Relaxed structures: SnSi3C2Ge2

In SnSi3C2Ge2, every Sn atom was replaced by Zr, Ta or Pb. Each began in the structure of SnSi3C2Ge2, and the atoms and the lattice relaxed within its symmetry.

SnSi3C2Ge2 (P-4m2), unstable to distortion according to a learned potential, relaxed in PBEsol (VASP):
{"group": "P-4m2", "cell": {"a": 3.078, "c": 13.624}, "sites": [["C", "2g", 0, 0.5, 0.4201], ["Ge", "2g", 0, 0.5, 0.7998], ["Si", "1c", 0.5, 0.5, 0.5], ["Si", "2e", 0, 0, 0.3403], ["Sn", "1b", 0.5, 0.5, 0]]}

ZrSi3C2Ge2 (P-4m2), unstable to distortion according to a learned potential, relaxed in PBEsol (VASP):
{"group": "P-4m2", "cell": {"a": 3.079, "c": 12.715}, "sites": [["C", "2g", 0, 0.5, 0.414], ["Ge", "2g", 0, 0.5, 0.819], ["Si", "1c", 0.5, 0.5, 0.5], ["Si", "2e", 0, 0, 0.3285], ["Zr", "1b", 0.5, 0.5, 0]]}

TaSi3C2Ge2 (P-4m2), unstable to distortion according to a learned potential, relaxed in PBEsol (VASP):
{"group": "P-4m2", "cell": {"a": 3.036, "c": 12.536}, "sites": [["C", "2g", 0, 0.5, 0.4119], ["Ge", "2g", 0, 0.5, 0.8253], ["Si", "1c", 0.5, 0.5, 0.5], ["Si", "2e", 0, 0, 0.3251], ["Ta", "1b", 0.5, 0.5, 0]]}

PbSi3C2Ge2 (P-4m2), unstable to distortion according to a learned potential, relaxed in PBEsol (VASP):
{"group": "P-4m2", "cell": {"a": 3.105, "c": 13.718}, "sites": [["C", "2g", 0, 0.5, 0.4211], ["Ge", "2g", 0, 0.5, 0.7954], ["Pb", "1b", 0.5, 0.5, 0], ["Si", "1c", 0.5, 0.5, 0.5], ["Si", "2e", 0, 0, 0.3424]]}

PbSi3C2Ge2 (P-4m2), held on the lattice of SnSi3C2Ge2, relaxed in r2SCAN (VASP):
{"group": "P-4m2", "cell": {"a": 3.094, "c": 13.676}, "sites": [["C", "2g", 0, 0.5, 0.4212], ["Ge", "2g", 0, 0.5, 0.7937], ["Pb", "1b", 0.5, 0.5, 0], ["Si", "1c", 0.5, 0.5, 0.5], ["Si", "2e", 0, 0, 0.3425]]}

PbSi3C2Ge2 (P-4m2), held on the lattice of SnSi3C2Ge2, relaxed in PBEsol (VASP):
{"group": "P-4m2", "cell": {"a": 3.078, "c": 13.624}, "sites": [["C", "2g", 0, 0.5, 0.4205], ["Ge", "2g", 0, 0.5, 0.7973], ["Pb", "1b", 0.5, 0.5, 0], ["Si", "1c", 0.5, 0.5, 0.5], ["Si", "2e", 0, 0, 0.3412]]}
